Computed properties of B5AlN3Sb3 (Pm)

B5AlN3Sb3 was built from Ga5AlN3Sb3 (Pm; itself made from GaSb by substitution) by replacing Ga by B.

PBE: plane-wave DFT (VASP), gave the structure
PET-OMAD-S: machine-learned potential, relaxed for itself

Computing times, on virtual CPUs of a shared server
Method | k-points | One run
PBE (VASP) | 5×11×3 | 3.9 min on 1 CPU
r2SCAN (VASP) | 5×11×3 | 4.9 min on 2 CPUs
PET-OMAD-S | n/a | under 1 s on 1 CPU
One run is the wall time to compute the 12-atom cell from scratch, at fixed geometry with those k-points, plus any analysis of its bands, orbitals and charges, which differs between methods.

An atom moved by 1.0 Å as the cell relaxed, so its bonds may not be those that it was built with. The cell's proportions changed by 36% as it relaxed. The density of states is a broadened average over interpolated bands, and can be 20% or more from the value at the Fermi level itself.

Property | Method and value
Formation energy (eV/atom) | PBE gives 0.253, PET-OMAD-S gives 0.160
Volume per atom (Å³) | PBE gives 15.29, PET-OMAD-S gives 14.89
Bulk modulus (GPa) | PET-OMAD-S gives 76
Density of states within 0.4 eV of E_F (states/eV per atom) | PBE gives 0.26

It has no band gap in PBE.

At 0 K, PET-OMAD-S finds it unstable, with imaginary vibration in a supercell of 24 atoms (down to 40i cm⁻¹). In PBE it is unstable against its elements.

The crystal is monoclinic (Pm). Its primitive cell in extended XYZ format, in Å:
12
Lattice="-1.9264 6.6373 0 0 0 -2.8725 -10.0232 1.3831 0" pbc="T T T"
N -1.851 2.903 0
N -9.272 2.192 0
N -2.336 5.601 -1.436
Al -1.314 3.857 -1.436
B -1.893 6.19 0
B -3.107 2.328 0
B -6.735 5.575 0
B -3.845 5.385 -1.436
B -9.058 2.813 -1.436
Sb -5.071 3.733 0
Sb -5.481 7.045 -1.436
Sb -8.627 5.063 -1.436